Relaxed structures: BaCdBiF

A uniaxial stress strained BaCdBiF along [001]. Positive strain is tensile. Indices refer to the conventional cell of the ordered crystal (P4/nmm). The atoms and the rest of the lattice relaxed, so that the only stress is the imposed one.

BaCdBiF (P4/nmm), -2% uniaxial strain along [001], relaxed in PBE:
{"group": "P4/nmm", "origin": 2, "cell": {"a": 4.735, "c": 9.776}, "sites": [["Ba", "2c", 0.25, 0.25, 0.6365], ["Bi", "2c", 0.25, 0.25, 0.1941], ["Cd", "2a", 0.25, 0.75, 0], ["F", "2b", 0.25, 0.75, 0.5]]}

BaCdBiF (P4/nmm), -1% uniaxial strain along [001], relaxed in PBE:
{"group": "P4/nmm", "origin": 2, "cell": {"a": 4.722, "c": 9.876}, "sites": [["Ba", "2c", 0.25, 0.25, 0.6366], ["Bi", "2c", 0.25, 0.25, 0.1931], ["Cd", "2a", 0.25, 0.75, 0], ["F", "2b", 0.25, 0.75, 0.5]]}

BaCdBiF (P4/nmm), +1% uniaxial strain along [001], relaxed in PBE:
{"group": "P4/nmm", "origin": 2, "cell": {"a": 4.697, "c": 10.075}, "sites": [["Ba", "2c", 0.25, 0.25, 0.6368], ["Bi", "2c", 0.25, 0.25, 0.191], ["Cd", "2a", 0.25, 0.75, 0], ["F", "2b", 0.25, 0.75, 0.5]]}

BaCdBiF (P4/nmm), +2% uniaxial strain along [001], relaxed in PBE:
{"group": "P4/nmm", "origin": 2, "cell": {"a": 4.685, "c": 10.175}, "sites": [["Ba", "2c", 0.25, 0.25, 0.6368], ["Bi", "2c", 0.25, 0.25, 0.19], ["Cd", "2a", 0.25, 0.75, 0], ["F", "2b", 0.25, 0.75, 0.5]]}

BaCdBiF (P4/nmm), +2% uniaxial strain along [001], other dimensions held, relaxed in PBE:
{"group": "P4/nmm", "origin": 2, "cell": {"a": 4.709, "c": 10.175}, "sites": [["Ba", "2c", 0.25, 0.25, 0.6361], ["Bi", "2c", 0.25, 0.25, 0.1896], ["Cd", "2a", 0.25, 0.75, 0], ["F", "2b", 0.25, 0.75, 0.5]]}
